Computed properties of BeHgCd2S4 (R3m)

This crystal was derived from BeHgZn2S4 (R3m; itself made from BeZn3S4 by substitution) by replacing Zn by Cd.

Method
Structure relaxed by r2SCAN in our DFT code. Relaxed separately: the hybrid HSE06 (our DFT code) and PBEsol (our DFT code).

Computing times, on virtual CPUs of a shared AMD EPYC server
Method | k-points | One run
r2SCAN (our DFT code) | 8×8×8 | 2.3 min on 1 CPU
PBEsol (our DFT code) | 8×8×8 | 95 s on 1 CPU
r2SCAN-L (VASP) | 8×8×8 | not given
r2SCAN+rVV10+SOC (our DFT code) | 8×8×8 | 3.6 min on 4 CPUs
HSE06 (our DFT code) | 4×4×4 | 1.9 min on 2 CPUs
B3LYP (our DFT code) | 4×4×4 | 1.8 min on 2 CPUs
One run is the wall time to compute the 8-atom cell from scratch, at fixed geometry with those k-points, plus any analysis of its bands, orbitals and charges, which differs between methods. Semilocal runs correct the energies, forces and stresses of HSE06 (our DFT code) and B3LYP (our DFT code) for a coarse k-mesh, and a single run's time leaves them out.

A machine-learned potential finds that this structure, once disturbed, distorts and gains at least 36 meV per atom. Spin-orbit coupling is left out of the properties listed below, though the crystal holds Hg. The formation energy's elemental references include the S8 molecule. The HSE06 k-mesh is coarse, which can put its gap about 0.05 eV off.

Structure
data_BeHgCd2S4
_symmetry_space_group_name_H-M 'R3m'
_symmetry_Int_Tables_number 160
_cell_length_a 3.961
_cell_length_b 3.961
_cell_length_c 40.008
_cell_angle_alpha 90
_cell_angle_beta 90
_cell_angle_gamma 120
loop_
_atom_site_label
_atom_site_fract_x
_atom_site_fract_y
_atom_site_fract_z
Be1 0 0 0.7483
S1 0 0 0.9422
S2 0 0 0.187
S3 0 0 0.4294
S4 0 0 0.6969
Cd1 0 0 0.0046
Cd2 0 0 0.2494
Hg1 0 0 0.4921

Stability
At 0 K, r2SCAN finds a vibration that is very soft or unstable, though HSE06 finds no imaginary vibration at the zone centre.

Properties
Property | r2SCAN | HSE06 | PBEsol
Band gap (eV) | 1.16 | 1.75 | 0.73
Formation energy (eV/atom) | −0.668 | −0.636 | −0.544
Volume per atom (Å³) | 22.65 | 22.68 | 22.07
Bulk modulus (GPa) | n/a | 63 | 64
Harmonic-mean electron mass (m_e) | 0.157 | 0.176 | 0.117
Harmonic-mean hole mass (m_e) | 0.39 | 0.42 | 0.30

In r2SCAN the gap is direct; the valence edge is mainly S p; the conduction edge is mainly Cd s, Hg s and S s.